Relaxed structures: SnTe

Biaxial strain was applied to SnTe in the (100) plane. Positive strain is tensile. The atoms and the rest of the lattice relaxed, so that the only stress is the imposed one.

SnTe (Pnma), relaxed in LDA (SIESTA):
{"group": "Pnma", "cell": {"a": 12.067, "b": 4.415, "c": 4.536}, "sites": [["Sn", "4c", 0.1169, 0.25, 0.0671], ["Te", "4c", 0.1385, 0.75, 0.5176]]}

SnTe (Pnma), -1% biaxial strain in the (100) plane, relaxed in r2SCAN+rVV10 (our DFT code):
{"group": "Pnma", "cell": {"a": 12.276, "b": 4.376, "c": 4.722}, "sites": [["Sn", "4c", 0.1193, 0.25, 0.0895], ["Te", "4c", 0.1424, 0.75, 0.5131]]}

SnTe (Pnma), -1% biaxial strain in the (100) plane, relaxed in rVV10 (our DFT code):
{"group": "Pnma", "cell": {"a": 12.631, "b": 4.513, "c": 4.711}, "sites": [["Sn", "4c", 0.1243, 0.25, 0.1021], ["Te", "4c", 0.138, 0.75, 0.5382]]}

SnTe (Pnma), -2% biaxial strain in the (100) plane, relaxed in r2SCAN+rVV10 (our DFT code):
{"group": "Pnma", "cell": {"a": 12.313, "b": 4.332, "c": 4.674}, "sites": [["Sn", "4c", 0.1189, 0.25, 0.0832], ["Te", "4c", 0.1428, 0.75, 0.515]]}

SnTe (Pnma), -2% biaxial strain in the (100) plane, relaxed in rVV10 (our DFT code):
{"group": "Pnma", "cell": {"a": 12.679, "b": 4.467, "c": 4.663}, "sites": [["Sn", "4c", 0.1243, 0.25, 0.1009], ["Te", "4c", 0.1381, 0.75, 0.5444]]}

SnTe (Pnma), -3% biaxial strain in the (100) plane, relaxed in r2SCAN+rVV10 (our DFT code):
{"group": "Pnma", "cell": {"a": 12.349, "b": 4.288, "c": 4.626}, "sites": [["Sn", "4c", 0.1181, 0.25, 0.0763], ["Te", "4c", 0.1435, 0.75, 0.5162]]}

SnTe (Pnma), -3% biaxial strain in the (100) plane, relaxed in rVV10 (our DFT code):
{"group": "Pnma", "cell": {"a": 12.714, "b": 4.422, "c": 4.615}, "sites": [["Sn", "4c", 0.1231, 0.25, 0.0984], ["Te", "4c", 0.1389, 0.75, 0.5484]]}

SnTe (Pnma), -3% biaxial strain in the (100) plane, relaxed in LDA (SIESTA):
{"group": "Pnma", "cell": {"a": 12.196, "b": 4.283, "c": 4.398}, "sites": [["Sn", "4c", 0.1148, 0.25, 0.0104], ["Te", "4c", 0.1415, 0.75, 0.5038]]}

SnTe (Pnma), -3% biaxial strain in the (100) plane, other dimensions held, relaxed in r2SCAN+rVV10 (our DFT code):
{"group": "Pnma", "cell": {"a": 12.236, "b": 4.288, "c": 4.626}, "sites": [["Sn", "4c", 0.1169, 0.25, 0.0754], ["Te", "4c", 0.143, 0.75, 0.5145]]}

SnTe (Pnma), -3% biaxial strain in the (100) plane, other dimensions held, relaxed in rVV10 (our DFT code):
{"group": "Pnma", "cell": {"a": 12.575, "b": 4.422, "c": 4.615}, "sites": [["Sn", "4c", 0.1202, 0.25, 0.0858], ["Te", "4c", 0.1401, 0.75, 0.5344]]}
